Relaxed structures: BeB2C2

One point defect at a time was put into BeB2C2: Be-on-B antisite (site 3 of 3); C vacancy (site 2 of 3). The perfect cell has 40 atoms. Its lattice was held, and the atoms relaxed.

A neutral Be-on-B antisite (site 3 of 3) in BeB2C2 (Pmmn), 40-atom cell, relaxed in r2SCAN:
40
Lattice="-5.4142 0 -4.6832 5.4142 0 -4.6832 0 -6.1338 -4.6832" pbc="T T T"
B -0.009 -3.07 -11.697
Be -2.714 -4.346 -10.213
Be 2.695 -4.305 -10.217
B -1.354 -3.068 -9.397
B 1.336 -3.052 -9.397
C -2.715 -3.068 -8.68
C 2.699 -3.066 -8.68
C -0.009 -3.06 -8.578
Be 0.007 -4.87 -8.502
Be -0.013 -1.224 -8.516
C -1.314 0 -7.798
C 1.279 0 -7.692
B -2.715 -3.061 -7.117
B 2.699 -3.073 -7.117
B -0.009 -3.063 -7.014
B -0.005 0 -6.918
C -4.029 -3.061 -6.263
C -1.4 -3.066 -6.262
C 1.385 -3.073 -6.263
C 4.014 -3.068 -6.262
Be -2.714 -1.788 -5.53
Be 2.695 -1.829 -5.533
C -2.598 0 -5.525
C 2.684 0 -5.471
C 0.024 0 -5.339
B -1.354 -3.066 -4.714
B 1.336 -3.082 -4.714
Be -3.98 0 -4.696
B -1.321 0 -4.672
B 4.032 0 -4.68
B 1.376 0 -4.648
C -0.009 -3.074 -3.895
Be -0.013 -4.91 -3.833
Be 0.007 -1.264 -3.819
C -1.307 0 -3.095
C 1.325 0 -3.092
B -2.707 0 -2.376
B 2.753 0 -2.387
B 0.021 0 -2.246
C -0.078 0 -0.68

A neutral Be-on-B antisite (site 3 of 3) in BeB2C2 (Pmmn), 40-atom cell, relaxed in PBEsol:
40
Lattice="-5.4163 0 -4.6848 5.4163 0 -4.6848 0 -6.0727 -4.6848" pbc="T T T"
Be -2.719 -4.298 -10.222
Be 2.696 -4.261 -10.227
B -1.354 -3.037 -9.41
B 1.331 -3.021 -9.41
C -2.717 -3.037 -8.692
C 2.699 -3.035 -8.692
C -0.011 -3.028 -8.59
Be 0.011 -4.822 -8.5
Be -0.006 -1.21 -8.514
C -1.312 0 -7.793
C 1.282 0 -7.686
B -2.719 -3.031 -7.13
B 2.697 -3.042 -7.13
B -2.665 0 -7.062
B -0.011 -3.031 -7.026
B 5.405 -3.041 -7.026
B -0.007 0 -6.905
C -4.034 -3.031 -6.276
C -1.401 -3.035 -6.275
C 1.383 -3.041 -6.276
C 4.015 -3.038 -6.275
Be -2.719 -1.775 -5.538
Be 2.696 -1.812 -5.542
C -2.595 0 -5.525
C 2.689 0 -5.467
C 0.024 0 -5.335
B 1.331 -3.051 -4.725
B -1.354 -3.036 -4.725
Be -3.975 0 -4.679
B -1.326 0 -4.655
B 4.033 0 -4.667
B 1.38 0 -4.638
C -0.011 -3.044 -3.905
Be -0.006 -4.863 -3.829
Be 0.011 -1.25 -3.816
C -1.308 0 -3.086
C 1.327 0 -3.085
B -2.708 0 -2.362
B 0.019 0 -2.234
C -0.072 0 -0.677

A neutral Be-on-B antisite (site 3 of 3) in BeB2C2 (Pmmn), 40-atom cell, relaxed in r2SCAN+rVV10:
40
Lattice="-5.414 0 -4.6828 5.414 0 -4.6828 0 -6.1161 -4.6828" pbc="T T T"
B -0.009 -3.062 -11.696
Be -2.715 -4.334 -10.213
Be 2.695 -4.294 -10.216
B -1.354 -3.059 -9.397
B 1.335 -3.043 -9.397
C -2.715 -3.059 -8.68
C 2.699 -3.057 -8.68
C -0.009 -3.051 -8.578
Be 0.007 -4.855 -8.501
Be -0.013 -1.221 -8.515
C -1.314 0 -7.796
C 1.28 0 -7.69
B -2.716 -3.052 -7.117
B 2.698 -3.064 -7.117
B -0.009 -3.054 -7.013
B -0.005 0 -6.916
C -4.03 -3.053 -6.263
C -1.4 -3.057 -6.262
C 1.384 -3.064 -6.263
C 4.014 -3.059 -6.262
Be -2.715 -1.782 -5.53
Be 2.695 -1.822 -5.533
C -2.598 0 -5.524
C 2.685 0 -5.47
C 0.024 0 -5.338
B -1.354 -3.057 -4.714
B 1.335 -3.073 -4.714
Be -3.979 0 -4.695
B -1.322 0 -4.671
B 4.032 0 -4.68
B 1.377 0 -4.648
C -0.009 -3.065 -3.895
Be -0.013 -4.895 -3.832
Be 0.007 -1.261 -3.818
C -1.307 0 -3.093
C 1.325 0 -3.091
B -2.707 0 -2.377
B 2.753 0 -2.387
B 0.022 0 -2.244
C -0.077 0 -0.68

A neutral C vacancy (site 2 of 3) in BeB2C2 (Pmmn), 40-atom cell, relaxed in r2SCAN:
{"group": "Fmm2", "cell": {"a": 10.828, "b": 12.268, "c": 9.366}, "sites": [["B", "4a", 0, 0, 0.5088], ["B", "4a", 0, 0, 0.9967], ["B", "8b", 0.25, 0.25, 0.4987], ["B", "8c", 0, 0.2492, 0.5111], ["B", "8d", 0.1177, 0, 0.2468], ["B", "8d", 0.1258, 0, 0.7425], ["B", "8d", 0.2475, 0, 0.9898], ["B", "16e", 0.1258, 0.2487, 0.7543], ["Be", "8c", 0, 0.1485, 0.8428], ["Be", "8c", 0, 0.1504, 0.3416], ["Be", "16e", 0.2431, 0.1045, 0.1598], ["C", "4a", 0, 0, 0.8298], ["C", "8b", 0.25, 0.25, 0.1674], ["C", "8c", 0, 0.2483, 0.6781], ["C", "8d", 0.1243, 0, 0.0821], ["C", "8d", 0.1297, 0, 0.575], ["C", "8d", 0.2452, 0, 0.3223], ["C", "16e", 0.1217, 0.2488, 0.9199]]}

A neutral C vacancy (site 2 of 3) in BeB2C2 (Pmmn), 40-atom cell, relaxed in PBEsol:
{"group": "Fmm2", "cell": {"a": 10.833, "b": 12.145, "c": 9.37}, "sites": [["B", "4a", 0, 0, 0.5103], ["B", "4a", 0, 0, 0.9964], ["B", "8b", 0.25, 0.25, 0.4988], ["B", "8c", 0, 0.2483, 0.5113], ["B", "8d", 0.1162, 0, 0.2472], ["B", "8d", 0.1259, 0, 0.7429], ["B", "8d", 0.2471, 0, 0.9895], ["B", "16e", 0.1261, 0.2488, 0.7543], ["Be", "8c", 0, 0.149, 0.8433], ["Be", "8c", 0, 0.1497, 0.3402], ["Be", "16e", 0.2432, 0.1041, 0.1595], ["C", "4a", 0, 0, 0.8295], ["C", "8b", 0.25, 0.25, 0.1674], ["C", "8c", 0, 0.2482, 0.678], ["C", "8d", 0.1239, 0, 0.082], ["C", "8d", 0.1298, 0, 0.575], ["C", "8d", 0.2446, 0, 0.3222], ["C", "16e", 0.1219, 0.2497, 0.92]]}

A neutral C vacancy (site 2 of 3) in BeB2C2 (Pmmn), 40-atom cell, relaxed in r2SCAN+rVV10:
{"group": "Fmm2", "cell": {"a": 10.828, "b": 12.232, "c": 9.366}, "sites": [["B", "4a", 0, 0, 0.5071], ["B", "4a", 0, 0, 0.9964], ["B", "8b", 0.25, 0.25, 0.4991], ["B", "8c", 0, 0.2494, 0.5117], ["B", "8d", 0.1177, 0, 0.2467], ["B", "8d", 0.1256, 0, 0.7419], ["B", "8d", 0.2473, 0, 0.9893], ["B", "16e", 0.1258, 0.2487, 0.7547], ["Be", "8c", 0, 0.1484, 0.8429], ["Be", "8c", 0, 0.15, 0.3425], ["Be", "16e", 0.2433, 0.1046, 0.1593], ["C", "4a", 0, 0, 0.8293], ["C", "8b", 0.25, 0.25, 0.1678], ["C", "8c", 0, 0.2484, 0.6785], ["C", "8d", 0.1242, 0, 0.0819], ["C", "8d", 0.1296, 0, 0.5743], ["C", "8d", 0.2454, 0, 0.3219], ["C", "16e", 0.1218, 0.2486, 0.9203]]}
